Relaxed structures: LiGd2ZnIn2

In LiGd2ZnIn2, every Gd atom was replaced by Y, La, Ce or Lu. Each began in the structure of LiGd2ZnIn2, and the atoms and the lattice relaxed within its symmetry.

LiLa2ZnIn2 (P-6m2), held on the lattice of LiGd2ZnIn2, relaxed in PBE (VASP):
{"group": "P-6m2", "cell": {"a": 4.798, "c": 7.216}, "sites": [["In", "1b", 0, 0, 0.5], ["In", "1e", "2/3", "1/3", 0], ["La", "2h", "1/3", "2/3", 0.2492], ["Li", "1a", 0, 0, 0], ["Zn", "1f", "2/3", "1/3", 0.5]]}
